Tetragonal Mg2Sc2Au2AgZn from first principles

The starting structure is a calculated one from the Open Quantum Materials Database.

The geometry is from r2SCAN (our DFT code, 500 eV cutoff) under symmetry constraints. Values from the hybrid HSE06 (our DFT code) and PBEsol (our DFT code) follow a separate relaxation.

Computing times, on virtual CPUs of a shared AMD EPYC server
Method | k-points | One run
r2SCAN (our DFT code) | 9×9×6 | 85 s on 1 CPU
PBEsol (our DFT code) | 9×9×6 | 53 s on 1 CPU
mBEEF (VASP) | 9×9×6 | not given
r2SCAN+SOC (our DFT code) | 9×9×6 | 95 s on 2 CPUs
HSEsol (our DFT code) | 7×7×5 | 60 s on 6 CPUs
HSE06 (our DFT code) | 7×7×5 | 61 s on 6 CPUs
One run is the wall time to compute the 8-atom cell from scratch, at fixed geometry with those k-points, plus any analysis of its bands, orbitals and charges, which differs between methods.

The resistivity is only the part that phonons cause in a perfect, ordered crystal, by the Boltzmann equation with harmonic phonons and no thermal expansion. In tests, half of 74 compounds measured 1.1 to 2 times r2SCAN's value, or 1.2 to 2.1 times PBEsol's, in part from their defects. A quarter measured more, carbides often several times as much, and a few about a third less than was computed. Spin-orbit coupling is left out, and can matter with Au: in tests with Ta, W, Re, Ir and Pt, leaving it out put the resistivity 4 to 36% low. The mean over directions is the inverse of the mean conductivity, and is near a polycrystal's value. HSE06 tends to make a metal's bands too wide and its moments too large, so a GGA is often nearer to measurement.

Property | Method and value
Formation energy (eV/atom) | r2SCAN gives −0.563, HSE06 gives −0.539, PBEsol gives −0.552
Volume per atom (Å³) | r2SCAN gives 18.20, HSE06 gives 18.48, PBEsol gives 17.84
Resistivity from phonons at 300 K (mean over directions), in μΩ cm | r2SCAN gives 19.7, PBEsol gives 19.6
Bulk modulus (GPa) | PBEsol gives 94

It has no band gap in r2SCAN. It has none in HSEsol or HSE06 either.

At 0 K, r2SCAN finds no imaginary vibration in a supercell of 144 atoms.

The crystal is tetragonal (P-4m2). Its primitive cell in extended XYZ format, in Å:
8
Lattice="4.6786 0 0 0 4.6786 0 0 0 6.6519" pbc="T T T"
Mg 0 2.339 4.983
Mg 2.339 0 1.669
Sc 0 2.339 1.693
Sc 2.339 0 4.959
Zn 2.339 2.339 3.326
Ag 0 0 0
Au 2.339 2.339 0
Au 0 0 3.326